Relaxed structures: MnAl12

A uniaxial stress strained MnAl12 along [111]. Positive strain is tensile. The atoms and the rest of the lattice relaxed, so that the only stress is the imposed one.

MnAl12 (Im-3), -1.5% uniaxial strain along [111], relaxed in r2SCAN (VASP):
{"group": "R-3", "cell": {"a": 10.505, "c": 6.318}, "sites": [["Al", "18f", 0.0229, 0.8592, 0.6733], ["Al", "18f", 0.0403, 0.7753, 0.0813], ["Mn", "3a", 0, 0, 0]]}

MnAl12 (Im-3), -1.5% uniaxial strain along [111], relaxed in PBEsol (VASP):
{"group": "R-3", "cell": {"a": 10.531, "c": 6.332}, "sites": [["Al", "18f", 0.0225, 0.8587, 0.6733], ["Al", "18f", 0.0406, 0.7754, 0.0821], ["Mn", "3a", 0, 0, 0]]}

MnAl12 (Im-3), -0.75% uniaxial strain along [111], relaxed in r2SCAN (VASP):
{"group": "R-3", "cell": {"a": 10.489, "c": 6.366}, "sites": [["Al", "18f", 0.0225, 0.8589, 0.6733], ["Al", "18f", 0.04, 0.7751, 0.0804], ["Mn", "3a", 0, 0, 0]]}

MnAl12 (Im-3), -0.75% uniaxial strain along [111], relaxed in PBEsol (VASP):
{"group": "R-3", "cell": {"a": 10.514, "c": 6.38}, "sites": [["Al", "18f", 0.022, 0.8584, 0.6733], ["Al", "18f", 0.0404, 0.7752, 0.0812], ["Mn", "3a", 0, 0, 0]]}

MnAl12 (Im-3), +0.75% uniaxial strain along [111], relaxed in r2SCAN (VASP):
{"group": "R-3", "cell": {"a": 10.46, "c": 6.462}, "sites": [["Al", "18f", 0.0217, 0.8585, 0.6733], ["Al", "18f", 0.0395, 0.7747, 0.0785], ["Mn", "3a", 0, 0, 0]]}

MnAl12 (Im-3), +0.75% uniaxial strain along [111], relaxed in PBEsol (VASP):
{"group": "R-3", "cell": {"a": 10.483, "c": 6.477}, "sites": [["Al", "18f", 0.021, 0.8578, 0.6732], ["Al", "18f", 0.0399, 0.7749, 0.0793], ["Mn", "3a", 0, 0, 0]]}

MnAl12 (Im-3), +1.5% uniaxial strain along [111], relaxed in r2SCAN (VASP):
{"group": "R-3", "cell": {"a": 10.447, "c": 6.51}, "sites": [["Al", "18f", 0.0214, 0.8584, 0.6733], ["Al", "18f", 0.0392, 0.7745, 0.0776], ["Mn", "3a", 0, 0, 0]]}

MnAl12 (Im-3), +1.5% uniaxial strain along [111], relaxed in PBEsol (VASP):
{"group": "R-3", "cell": {"a": 10.469, "c": 6.525}, "sites": [["Al", "18f", 0.0206, 0.8575, 0.6732], ["Al", "18f", 0.0397, 0.7748, 0.0783], ["Mn", "3a", 0, 0, 0]]}

MnAl12 (Im-3), +1.5% uniaxial strain along [111], other dimensions held, relaxed in r2SCAN (VASP):
{"group": "R-3", "cell": {"a": 10.474, "c": 6.51}, "sites": [["Al", "18f", 0.0217, 0.8587, 0.6734], ["Al", "18f", 0.0391, 0.7745, 0.0776], ["Mn", "3a", 0, 0, 0]]}

MnAl12 (Im-3), +1.5% uniaxial strain along [111], other dimensions held, relaxed in PBEsol (VASP):
{"group": "R-3", "cell": {"a": 10.498, "c": 6.525}, "sites": [["Al", "18f", 0.0209, 0.8578, 0.6733], ["Al", "18f", 0.0396, 0.7748, 0.0784], ["Mn", "3a", 0, 0, 0]]}
